Relaxed structures: ScInAl2N4

Biaxial strain was applied to ScInAl2N4 in the (11-20) plane. Positive strain is tensile. The atoms and the rest of the lattice relaxed, so that the only stress is the imposed one.

ScInAl2N4 (P3m1), relaxed in PBE (VASP):
{"group": "P3m1", "cell": {"a": 3.332, "c": 10.762}, "sites": [["Al", "1c", "2/3", "1/3", 0.003], ["Al", "1c", "2/3", "1/3", 0.4933], ["In", "1a", 0, 0, 0.7485], ["N", "1a", 0, 0, 0.0544], ["N", "1a", 0, 0, 0.5418], ["N", "1c", "2/3", "1/3", 0.3184], ["N", "1c", "2/3", "1/3", 0.8276], ["Sc", "1a", 0, 0, 0.2531]]}

ScInAl2N4 (P3m1), relaxed in rSCAN (VASP):
{"group": "P3m1", "cell": {"a": 3.307, "c": 10.678}, "sites": [["Al", "1c", "2/3", "1/3", 0.0022], ["Al", "1c", "2/3", "1/3", 0.4937], ["In", "1a", 0, 0, 0.7488], ["N", "1a", 0, 0, 0.0534], ["N", "1a", 0, 0, 0.5425], ["N", "1c", "2/3", "1/3", 0.3192], ["N", "1c", "2/3", "1/3", 0.8272], ["Sc", "1a", 0, 0, 0.2529]]}

ScInAl2N4 (P3m1), -0.75% biaxial strain in the (11-20) plane, relaxed in PBE (VASP):
{"group": "Cm", "cell": {"a": 5.729, "b": 3.354, "c": 10.681, "beta": 90.0}, "sites": [["Al", "2a", 0.1665, 0.5, 0.0035], ["Al", "2a", 0.1666, 0.5, 0.4934], ["In", "2a", 0.0006, 0, 0.7487], ["N", "2a", 0.0007, 0, 0.0542], ["N", "2a", 0.001, 0, 0.5414], ["N", "2a", 0.1648, 0.5, 0.8274], ["N", "2a", 0.1656, 0.5, 0.3179], ["Sc", "2a", 0.0009, 0, 0.2535]]}

ScInAl2N4 (P3m1), -0.75% biaxial strain in the (11-20) plane, relaxed in rSCAN (VASP):
{"group": "Cm", "cell": {"a": 5.683, "b": 3.328, "c": 10.599, "beta": 90.0}, "sites": [["Al", "2a", 0.1665, 0.5, 0.0027], ["Al", "2a", 0.1667, 0.5, 0.4939], ["In", "2a", 0.0004, 0, 0.749], ["N", "2a", 0.0008, 0, 0.0532], ["N", "2a", 0.0012, 0, 0.5421], ["N", "2a", 0.1646, 0.5, 0.827], ["N", "2a", 0.1655, 0.5, 0.3188], ["Sc", "2a", 0.0009, 0, 0.2533]]}

ScInAl2N4 (P3m1), -1.5% biaxial strain in the (11-20) plane, relaxed in PBE (VASP):
{"group": "Cm", "cell": {"a": 5.685, "b": 3.377, "c": 10.6, "beta": 90.0}, "sites": [["Al", "2a", 0.1662, 0.5, 0.0041], ["Al", "2a", 0.1664, 0.5, 0.4936], ["In", "2a", 0.0013, 0, 0.7491], ["N", "2a", 0.0015, 0, 0.054], ["N", "2a", 0.0021, 0, 0.5409], ["N", "2a", 0.1626, 0.5, 0.8271], ["N", "2a", 0.1645, 0.5, 0.3174], ["Sc", "2a", 0.002, 0, 0.2539]]}

ScInAl2N4 (P3m1), -1.5% biaxial strain in the (11-20) plane, relaxed in rSCAN (VASP):
{"group": "Cm", "cell": {"a": 5.64, "b": 3.352, "c": 10.519, "beta": 90.0}, "sites": [["Al", "2a", 0.1661, 0.5, 0.494], ["Al", "2a", 0.1662, 0.5, 0.0033], ["In", "2a", 0.0021, 0, 0.7493], ["N", "2a", 0.0016, 0, 0.053], ["N", "2a", 0.0017, 0, 0.5416], ["N", "2a", 0.1632, 0.5, 0.8267], ["N", "2a", 0.164, 0.5, 0.3182], ["Sc", "2a", 0.0017, 0, 0.2538]]}

ScInAl2N4 (P3m1), -2.25% biaxial strain in the (11-20) plane, relaxed in PBE (VASP):
{"group": "Cm", "cell": {"a": 5.642, "b": 3.401, "c": 10.52, "beta": 90.0}, "sites": [["Al", "2a", 0.1659, 0.5, 0.0047], ["Al", "2a", 0.1662, 0.5, 0.4938], ["In", "2a", 0.002, 0, 0.7494], ["N", "2a", 0.0026, 0, 0.0537], ["N", "2a", 0.0033, 0, 0.5404], ["N", "2a", 0.1604, 0.5, 0.8268], ["N", "2a", 0.1631, 0.5, 0.3168], ["Sc", "2a", 0.0031, 0, 0.2544]]}

ScInAl2N4 (P3m1), -2.25% biaxial strain in the (11-20) plane, relaxed in rSCAN (VASP):
{"group": "Cm", "cell": {"a": 5.597, "b": 3.377, "c": 10.439, "beta": 90.0}, "sites": [["Al", "2a", 0.1659, 0.5, 0.0039], ["Al", "2a", 0.1659, 0.5, 0.4942], ["In", "2a", 0.0026, 0, 0.7497], ["N", "2a", 0.0026, 0, 0.0528], ["N", "2a", 0.003, 0, 0.541], ["N", "2a", 0.1607, 0.5, 0.8265], ["N", "2a", 0.1628, 0.5, 0.3176], ["Sc", "2a", 0.0031, 0, 0.2543]]}

ScInAl2N4 (P3m1), -2.25% biaxial strain in the (11-20) plane, other dimensions held, relaxed in PBE (VASP):
{"group": "Cm", "cell": {"a": 5.642, "b": 3.332, "c": 10.52, "beta": 90.0}, "sites": [["Al", "2a", 0.1662, 0.5, 0.0044], ["Al", "2a", 0.1663, 0.5, 0.4939], ["In", "2a", 0.0011, 0, 0.7485], ["N", "2a", 0.0015, 0, 0.0538], ["N", "2a", 0.0018, 0, 0.5408], ["N", "2a", 0.1634, 0.5, 0.8275], ["N", "2a", 0.1648, 0.5, 0.3176], ["Sc", "2a", 0.0016, 0, 0.2535]]}

ScInAl2N4 (P3m1), -2.25% biaxial strain in the (11-20) plane, other dimensions held, relaxed in rSCAN (VASP):
{"group": "Cm", "cell": {"a": 5.597, "b": 3.306, "c": 10.439, "beta": 90.0}, "sites": [["Al", "2a", 0.1659, 0.5, 0.0037], ["Al", "2a", 0.1665, 0.5, 0.4943], ["In", "2a", 0.0008, 0, 0.7486], ["N", "2a", 0.0012, 0, 0.0529], ["N", "2a", 0.0019, 0, 0.5415], ["N", "2a", 0.1631, 0.5, 0.8272], ["N", "2a", 0.1652, 0.5, 0.3185], ["Sc", "2a", 0.0022, 0, 0.2533]]}
